Relaxed structures: YFe2Ga2C

Biaxial strain was applied to YFe2Ga2C in the (001) plane. Positive strain is tensile. Indices refer to the conventional cell of the ordered crystal (P4/mmm). The atoms and the rest of the lattice relaxed, so that the only stress is the imposed one.

YFe2Ga2C (P4/mmm), relaxed in SOGGA (VASP):
{"group": "P4/mmm", "cell": {"a": 3.804, "c": 5.436}, "sites": [["C", "1b", 0, 0, 0.5], ["Fe", "2e", 0, 0.5, 0.5], ["Ga", "2h", 0.5, 0.5, 0.2261], ["Y", "1a", 0, 0, 0]]}

YFe2Ga2C (P4/mmm), relaxed in optB88-vdW (VASP):
{"group": "P4/mmm", "cell": {"a": 3.856, "c": 5.516}, "sites": [["C", "1b", 0, 0, 0.5], ["Fe", "2e", 0, 0.5, 0.5], ["Ga", "2h", 0.5, 0.5, 0.2258], ["Y", "1a", 0, 0, 0]]}

YFe2Ga2C (P4/mmm), -3% biaxial strain in the (001) plane, relaxed in r2SCAN (our DFT code):
{"group": "P4/mmm", "cell": {"a": 3.714, "c": 5.63}, "sites": [["C", "1b", 0, 0, 0.5], ["Fe", "2e", 0, 0.5, 0.5], ["Ga", "2h", 0.5, 0.5, 0.2279], ["Y", "1a", 0, 0, 0]]}

YFe2Ga2C (P4/mmm), -3% biaxial strain in the (001) plane, relaxed in PBEsol (our DFT code):
{"group": "P4/mmm", "cell": {"a": 3.694, "c": 5.585}, "sites": [["C", "1b", 0, 0, 0.5], ["Fe", "2e", 0, 0.5, 0.5], ["Ga", "2h", 0.5, 0.5, 0.2258], ["Y", "1a", 0, 0, 0]]}

YFe2Ga2C (P4/mmm), -3% biaxial strain in the (001) plane, relaxed in SOGGA (VASP):
{"group": "P4/mmm", "cell": {"a": 3.69, "c": 5.559}, "sites": [["C", "1b", 0, 0, 0.5], ["Fe", "2e", 0, 0.5, 0.5], ["Ga", "2h", 0.5, 0.5, 0.2256], ["Y", "1a", 0, 0, 0]]}

YFe2Ga2C (P4/mmm), -3% biaxial strain in the (001) plane, relaxed in optB88-vdW (VASP):
{"group": "P4/mmm", "cell": {"a": 3.74, "c": 5.65}, "sites": [["C", "1b", 0, 0, 0.5], ["Fe", "2e", 0, 0.5, 0.5], ["Ga", "2h", 0.5, 0.5, 0.2258], ["Y", "1a", 0, 0, 0]]}

YFe2Ga2C (P4/mmm), -3% biaxial strain in the (001) plane, relaxed in HSE06 (our DFT code):
{"group": "P4/mmm", "cell": {"a": 3.701, "c": 5.62}, "sites": [["C", "1b", 0, 0, 0.5], ["Fe", "2e", 0, 0.5, 0.5], ["Ga", "2h", 0.5, 0.5, 0.2322], ["Y", "1a", 0, 0, 0]]}

YFe2Ga2C (P4/mmm), -3% biaxial strain in the (001) plane, relaxed in LDA (SIESTA):
{"group": "P4/mmm", "cell": {"a": 3.675, "c": 5.521}, "sites": [["C", "1b", 0, 0, 0.5], ["Fe", "2e", 0, 0.5, 0.5], ["Ga", "2h", 0.5, 0.5, 0.2246], ["Y", "1a", 0, 0, 0]]}

YFe2Ga2C (P4/mmm), -1.5% biaxial strain in the (001) plane, relaxed in r2SCAN (our DFT code):
{"group": "P4/mmm", "cell": {"a": 3.771, "c": 5.56}, "sites": [["C", "1b", 0, 0, 0.5], ["Fe", "2e", 0, 0.5, 0.5], ["Ga", "2h", 0.5, 0.5, 0.2276], ["Y", "1a", 0, 0, 0]]}

YFe2Ga2C (P4/mmm), -1.5% biaxial strain in the (001) plane, relaxed in PBEsol (our DFT code):
{"group": "P4/mmm", "cell": {"a": 3.752, "c": 5.517}, "sites": [["C", "1b", 0, 0, 0.5], ["Fe", "2e", 0, 0.5, 0.5], ["Ga", "2h", 0.5, 0.5, 0.2257], ["Y", "1a", 0, 0, 0]]}

YFe2Ga2C (P4/mmm), -1.5% biaxial strain in the (001) plane, relaxed in SOGGA (VASP):
{"group": "P4/mmm", "cell": {"a": 3.747, "c": 5.494}, "sites": [["C", "1b", 0, 0, 0.5], ["Fe", "2e", 0, 0.5, 0.5], ["Ga", "2h", 0.5, 0.5, 0.2257], ["Y", "1a", 0, 0, 0]]}

YFe2Ga2C (P4/mmm), -1.5% biaxial strain in the (001) plane, relaxed in optB88-vdW (VASP):
{"group": "P4/mmm", "cell": {"a": 3.798, "c": 5.578}, "sites": [["C", "1b", 0, 0, 0.5], ["Fe", "2e", 0, 0.5, 0.5], ["Ga", "2h", 0.5, 0.5, 0.2256], ["Y", "1a", 0, 0, 0]]}

YFe2Ga2C (P4/mmm), -1.5% biaxial strain in the (001) plane, relaxed in HSE06 (our DFT code):
{"group": "P4/mmm", "cell": {"a": 3.758, "c": 5.551}, "sites": [["C", "1b", 0, 0, 0.5], ["Fe", "2e", 0, 0.5, 0.5], ["Ga", "2h", 0.5, 0.5, 0.2322], ["Y", "1a", 0, 0, 0]]}

YFe2Ga2C (P4/mmm), -1.5% biaxial strain in the (001) plane, relaxed in LDA (SIESTA):
{"group": "P4/mmm", "cell": {"a": 3.732, "c": 5.455}, "sites": [["C", "1b", 0, 0, 0.5], ["Fe", "2e", 0, 0.5, 0.5], ["Ga", "2h", 0.5, 0.5, 0.2247], ["Y", "1a", 0, 0, 0]]}

YFe2Ga2C (P4/mmm), +1.5% biaxial strain in the (001) plane, relaxed in r2SCAN (our DFT code):
{"group": "P4/mmm", "cell": {"a": 3.886, "c": 5.446}, "sites": [["C", "1b", 0, 0, 0.5], ["Fe", "2e", 0, 0.5, 0.5], ["Ga", "2h", 0.5, 0.5, 0.2282], ["Y", "1a", 0, 0, 0]]}

YFe2Ga2C (P4/mmm), +1.5% biaxial strain in the (001) plane, relaxed in PBEsol (our DFT code):
{"group": "P4/mmm", "cell": {"a": 3.866, "c": 5.402}, "sites": [["C", "1b", 0, 0, 0.5], ["Fe", "2e", 0, 0.5, 0.5], ["Ga", "2h", 0.5, 0.5, 0.2268], ["Y", "1a", 0, 0, 0]]}

YFe2Ga2C (P4/mmm), +1.5% biaxial strain in the (001) plane, relaxed in SOGGA (VASP):
{"group": "P4/mmm", "cell": {"a": 3.862, "c": 5.381}, "sites": [["C", "1b", 0, 0, 0.5], ["Fe", "2e", 0, 0.5, 0.5], ["Ga", "2h", 0.5, 0.5, 0.227], ["Y", "1a", 0, 0, 0]]}

YFe2Ga2C (P4/mmm), +1.5% biaxial strain in the (001) plane, relaxed in optB88-vdW (VASP):
{"group": "P4/mmm", "cell": {"a": 3.914, "c": 5.458}, "sites": [["C", "1b", 0, 0, 0.5], ["Fe", "2e", 0, 0.5, 0.5], ["Ga", "2h", 0.5, 0.5, 0.2265], ["Y", "1a", 0, 0, 0]]}

YFe2Ga2C (P4/mmm), +1.5% biaxial strain in the (001) plane, relaxed in HSE06 (our DFT code):
{"group": "P4/mmm", "cell": {"a": 3.873, "c": 5.439}, "sites": [["C", "1b", 0, 0, 0.5], ["Fe", "2e", 0, 0.5, 0.5], ["Ga", "2h", 0.5, 0.5, 0.2329], ["Y", "1a", 0, 0, 0]]}

YFe2Ga2C (P4/mmm), +1.5% biaxial strain in the (001) plane, relaxed in LDA (SIESTA):
{"group": "P4/mmm", "cell": {"a": 3.846, "c": 5.34}, "sites": [["C", "1b", 0, 0, 0.5], ["Fe", "2e", 0, 0.5, 0.5], ["Ga", "2h", 0.5, 0.5, 0.2263], ["Y", "1a", 0, 0, 0]]}

YFe2Ga2C (P4/mmm), +3% biaxial strain in the (001) plane, relaxed in r2SCAN (our DFT code):
{"group": "P4/mmm", "cell": {"a": 3.943, "c": 5.396}, "sites": [["C", "1b", 0, 0, 0.5], ["Fe", "2e", 0, 0.5, 0.5], ["Ga", "2h", 0.5, 0.5, 0.2288], ["Y", "1a", 0, 0, 0]]}

YFe2Ga2C (P4/mmm), +3% biaxial strain in the (001) plane, relaxed in PBEsol (our DFT code):
{"group": "P4/mmm", "cell": {"a": 3.923, "c": 5.349}, "sites": [["C", "1b", 0, 0, 0.5], ["Fe", "2e", 0, 0.5, 0.5], ["Ga", "2h", 0.5, 0.5, 0.2279], ["Y", "1a", 0, 0, 0]]}

YFe2Ga2C (P4/mmm), +3% biaxial strain in the (001) plane, relaxed in SOGGA (VASP):
{"group": "P4/mmm", "cell": {"a": 3.919, "c": 5.329}, "sites": [["C", "1b", 0, 0, 0.5], ["Fe", "2e", 0, 0.5, 0.5], ["Ga", "2h", 0.5, 0.5, 0.2282], ["Y", "1a", 0, 0, 0]]}

YFe2Ga2C (P4/mmm), +3% biaxial strain in the (001) plane, relaxed in optB88-vdW (VASP):
{"group": "P4/mmm", "cell": {"a": 3.972, "c": 5.401}, "sites": [["C", "1b", 0, 0, 0.5], ["Fe", "2e", 0, 0.5, 0.5], ["Ga", "2h", 0.5, 0.5, 0.2277], ["Y", "1a", 0, 0, 0]]}

YFe2Ga2C (P4/mmm), +3% biaxial strain in the (001) plane, relaxed in HSE06 (our DFT code):
{"group": "P4/mmm", "cell": {"a": 3.93, "c": 5.392}, "sites": [["C", "1b", 0, 0, 0.5], ["Fe", "2e", 0, 0.5, 0.5], ["Ga", "2h", 0.5, 0.5, 0.2335], ["Y", "1a", 0, 0, 0]]}

YFe2Ga2C (P4/mmm), +3% biaxial strain in the (001) plane, relaxed in LDA (SIESTA):
{"group": "P4/mmm", "cell": {"a": 3.903, "c": 5.286}, "sites": [["C", "1b", 0, 0, 0.5], ["Fe", "2e", 0, 0.5, 0.5], ["Ga", "2h", 0.5, 0.5, 0.2277], ["Y", "1a", 0, 0, 0]]}

YFe2Ga2C (P4/mmm), +3% biaxial strain in the (001) plane, other dimensions held, relaxed in r2SCAN (our DFT code):
{"group": "P4/mmm", "cell": {"a": 3.943, "c": 5.5}, "sites": [["C", "1b", 0, 0, 0.5], ["Fe", "2e", 0, 0.5, 0.5], ["Ga", "2h", 0.5, 0.5, 0.2295], ["Y", "1a", 0, 0, 0]]}

YFe2Ga2C (P4/mmm), +3% biaxial strain in the (001) plane, other dimensions held, relaxed in PBEsol (our DFT code):
{"group": "P4/mmm", "cell": {"a": 3.923, "c": 5.457}, "sites": [["C", "1b", 0, 0, 0.5], ["Fe", "2e", 0, 0.5, 0.5], ["Ga", "2h", 0.5, 0.5, 0.2282], ["Y", "1a", 0, 0, 0]]}

YFe2Ga2C (P4/mmm), +3% biaxial strain in the (001) plane, other dimensions held, relaxed in SOGGA (VASP):
{"group": "P4/mmm", "cell": {"a": 3.919, "c": 5.436}, "sites": [["C", "1b", 0, 0, 0.5], ["Fe", "2e", 0, 0.5, 0.5], ["Ga", "2h", 0.5, 0.5, 0.2285], ["Y", "1a", 0, 0, 0]]}

YFe2Ga2C (P4/mmm), +3% biaxial strain in the (001) plane, other dimensions held, relaxed in optB88-vdW (VASP):
{"group": "P4/mmm", "cell": {"a": 3.972, "c": 5.516}, "sites": [["C", "1b", 0, 0, 0.5], ["Fe", "2e", 0, 0.5, 0.5], ["Ga", "2h", 0.5, 0.5, 0.2279], ["Y", "1a", 0, 0, 0]]}

YFe2Ga2C (P4/mmm), +3% biaxial strain in the (001) plane, other dimensions held, relaxed in HSE06 (our DFT code):
{"group": "P4/mmm", "cell": {"a": 3.93, "c": 5.491}, "sites": [["C", "1b", 0, 0, 0.5], ["Fe", "2e", 0, 0.5, 0.5], ["Ga", "2h", 0.5, 0.5, 0.2345], ["Y", "1a", 0, 0, 0]]}

YFe2Ga2C (P4/mmm), +3% biaxial strain in the (001) plane, other dimensions held, relaxed in LDA (SIESTA):
{"group": "P4/mmm", "cell": {"a": 3.903, "c": 5.397}, "sites": [["C", "1b", 0, 0, 0.5], ["Fe", "2e", 0, 0.5, 0.5], ["Ga", "2h", 0.5, 0.5, 0.2278], ["Y", "1a", 0, 0, 0]]}
